Relaxed structures: In3Ga2AsSb4

Films of In3Ga2AsSb4 with (11-20) faces were cut to different thicknesses. Each has the bulk's composition, and bare surfaces. Indices refer to the conventional cell of the ordered crystal (R3m). The in-plane lattice was held at the bulk's, and all atoms relaxed.

The (11-20) surface of In3Ga2AsSb4 (R3m), 4.5 Å film, relaxed in PBE (VASP):
20
Lattice="18.6076 0 0 -1.0954 7.7425 0 0 0 15.2573" pbc="T T F"
Sb 0.184 6.324 6.049
Sb 4.668 1.889 6.071
Sb 15.309 3.15 6.268
Sb 7.772 4.932 6.285
As 12.308 0.251 6.361
In 2.643 7.19 7.241
Ga 6.965 2.562 7.268
In 17.842 3.954 7.344
Ga 14.48 0.836 7.356
In 10.317 5.69 7.352
In 18.39 0.083 7.913
In 10.864 1.819 7.905
Ga 13.932 4.707 7.901
In 3.191 3.319 8.016
Ga 6.417 6.433 7.989
As 11.76 4.122 8.896
Sb 8.319 1.06 8.973
Sb 14.762 7.021 8.99
Sb 0.732 2.453 9.208
Sb 4.12 5.76 9.187

The (11-20) surface of In3Ga2AsSb4 (R3m), 6.8 Å film, relaxed in PBE (VASP):
30
Lattice="18.6076 0 0 -1.0954 7.7425 0 0 0 17.5146" pbc="T T F"
Sb 4.553 2.049 6.115
Sb -0.081 6.638 6.102
Sb 15.026 3.42 6.321
Sb 7.642 5.049 6.31
As 12.127 0.417 6.361
In 2.636 7.153 6.817
In 17.778 4.002 6.869
Ga 14.435 0.899 7.036
Ga 7.031 2.519 6.982
In 10.362 5.647 6.982
Sb 8.377 0.984 8.757
In 11.257 1.414 8.757
Sb 0.736 2.518 8.757
In 3.634 2.85 8.757
As 11.715 4.121 8.757
Ga 14.236 4.386 8.757
Sb 4.144 5.685 8.757
Ga 6.86 5.988 8.757
Sb 14.744 7.103 8.757
In -0.962 7.438 8.757
Ga 14.435 0.899 10.479
Ga 7.031 2.519 10.533
In 10.362 5.647 10.532
In 17.778 4.002 10.646
In 2.636 7.153 10.697
As 12.127 0.417 11.154
Sb 15.026 3.42 11.193
Sb 7.642 5.049 11.205
Sb 4.553 2.049 11.4
Sb -0.081 6.638 11.412

The (11-20) surface of In3Ga2AsSb4 (R3m), 9.0 Å film, relaxed in PBE (VASP):
40
Lattice="18.6076 0 0 -1.0954 7.7425 0 0 0 19.7719" pbc="T T F"
Sb 4.584 2.038 5.992
Sb -0.062 6.617 5.977
Sb 14.999 3.41 6.324
Sb 7.661 5.058 6.337
As 12.135 0.388 6.389
In 2.587 7.226 6.89
In 17.71 4.08 6.968
Ga 6.977 2.565 7.068
Ga 14.405 0.923 7.156
In 10.327 5.678 7.186
In 3.495 2.983 8.489
In -1.047 7.556 8.515
In 11.166 1.483 8.655
Ga 14.178 4.472 8.681
Ga 6.738 6.104 8.661
Sb 8.304 1.06 8.844
Sb 0.654 2.591 8.818
Sb 4.06 5.763 8.837
As 11.69 4.149 8.886
Sb 14.71 7.155 8.852
As 12.237 0.278 10.886
Sb 4.608 1.891 10.935
Sb 15.257 3.284 10.92
Sb 7.756 4.931 10.928
Sb 0.107 6.462 10.954
Ga 14.725 0.601 11.091
Ga 7.285 2.232 11.111
In 10.618 5.354 11.117
In -0.5 3.685 11.257
In 2.947 6.854 11.283
In 10.875 1.806 12.586
Ga 13.858 4.795 12.616
Ga 6.429 6.436 12.704
In 18.258 0.209 12.803
In 3.135 3.355 12.882
Sb 8.209 1.186 13.435
As 11.588 4.259 13.383
Sb 14.451 7.281 13.448
Sb 0.486 2.745 13.795
Sb 4.036 5.909 13.78
